Computed properties of PbZn4SeTe4 (R3m)

This crystal was derived from PbCd4SeTe4 (R3m; itself made from CdTe by substitution) by replacing Cd by Zn.

Method
The geometry is from PBEsol (VASP, 500 eV cutoff) under symmetry constraints. Single-point runs followed with r2SCAN (VASP). Values from the machine-learned potential MACE-MPA-0 follow a separate relaxation.

Computing times, on virtual CPUs of a shared Intel Xeon server
Method | k-points | One run
PBEsol (VASP) | 8×8×8 | 2.4 min on 6 CPUs
r2SCAN (VASP) | 8×8×8 | 66 min on 4 CPUs
MACE-MPA-0 | n/a | under 1 s on 1 CPU
One run is the wall time to compute the 10-atom cell from scratch, at fixed geometry with those k-points, plus any analysis of its bands, orbitals and charges, which differs between methods.

A machine-learned potential finds that this structure, once disturbed, distorts and gains at least 37 meV per atom. Spin-orbit coupling is left out of the properties listed below, though the crystal holds Pb and Te.

Structure
The crystal is trigonal (R3m). Its primitive cell in fractional coordinates:
a, b, c = 4.258, 4.258, 18.976 Å; α, β, γ = 96.44°, 90°, 120°
Se 0.8556 0.7112 0.5668
Zn 0.9917 0.9833 0.975
Zn 0.8117 0.6234 0.4351
Zn 0.2001 0.4002 0.6003
Zn 0.5962 0.1924 0.7885
Te 0.0388 0.0775 0.1163
Te 0.4623 0.9245 0.3868
Te 0.2475 0.4949 0.7424
Te 0.6433 0.2865 0.9298
Pb 0.403 0.806 0.209

Properties
Band gap (eV): PBEsol gives 0.34, r2SCAN gives 0.59
Formation energy (eV/atom): PBEsol gives −0.348, MACE-MPA-0 gives −0.452
Volume per atom (Å³): PBEsol gives 29.54, MACE-MPA-0 gives 31.39

In PBEsol the gap is indirect; the valence edge is mainly Te p.

Stability
At 0 K, MACE-MPA-0 finds a vibration that is very soft or unstable.